Triclinic Ba4Zn4P2BiSbO2 from first principles

This crystal was derived from Ba2Zn2PAsO (Cm) by replacing As by Sb, then replacing 50% of the Sb by Bi in an ordered pattern.

How was it computed?
r2SCAN: meta-GGA DFT (VASP), gave the structure
HSE06: hybrid DFT (VASP), at the r2SCAN geometry
PBEsol: plane-wave DFT (VASP), relaxed for itself

Computing times, on virtual CPUs of a shared Intel Xeon server
Method | k-points | One run
r2SCAN (VASP) | 5×4×4 | not given
r2SCAN (GPAW) | 5×4×4 | 40 min on 8 CPUs
PBEsol (VASP) | 5×4×4 | not given
LAK (VASP) | 5×4×4 | not given
TASK (VASP) | 5×4×4 | not given
B3LYP (VASP) | 3×2×2 | not given
HSE06 (VASP) | 3×2×2 | not given
One run is the wall time to compute the 14-atom cell from scratch, at fixed geometry with those k-points, plus any analysis of its bands, orbitals and charges, which differs between methods. Semilocal runs correct the energies, forces and stresses of B3LYP (VASP) and HSE06 (VASP) for a coarse k-mesh, and a single run's time leaves them out.

Spin-orbit coupling is left out of the properties listed below, though the crystal holds Bi and Sb. The formation energy's elemental references include orthorhombic P. The HSE06 k-mesh is coarse, which can put its gap about 0.05 eV off.

What does the calculation predict?
Method | Band gap (eV) | Formation energy (eV/atom) | Volume per atom (Å³) | Harmonic-mean electron mass (m_e)
r2SCAN | 0.59 | −1.276 | 24.18 | 0.266
HSE06 | 0.93 | n/a | n/a | 0.267
PBEsol | 0.22 | −1.132 | 23.28 | n/a

In r2SCAN the gap is direct in this ordered cell; the valence edge is mainly Bi p and Sb p; the conduction edge is mainly Zn s and Ba d. The hybrid B3LYP in the program VASP disagrees on the band gap, giving 1.38 eV. The machine-learned potential SevenNet-0 has no result, as it relaxes the crystal to another structure.

Where are the atoms?
The crystal is triclinic (P1). Its primitive cell in extended XYZ format, in Å:
14
Lattice="6.2376 -2.104 -0.0197 2.1226 2.1052 6.4375 -0.0019 -8.4213 0.0008" pbc="T T T"
O 5.627 -8.408 1.758
O 5.627 -4.221 1.77
P 2.907 -6.312 0.19
P 2.916 -2.105 0.2
Zn 3.643 -8.415 1.184
Zn 3.645 -4.212 1.187
Zn 1.444 -6.295 2.226
Zn 1.448 -2.129 2.221
Bi 2.146 0.003 3.716
Sb 2.144 -4.215 3.665
Ba 6.239 -2.091 0.128
Ba 6.227 -6.327 0.112
Ba 4.983 -2.123 3.696
Ba 5.006 -6.301 3.702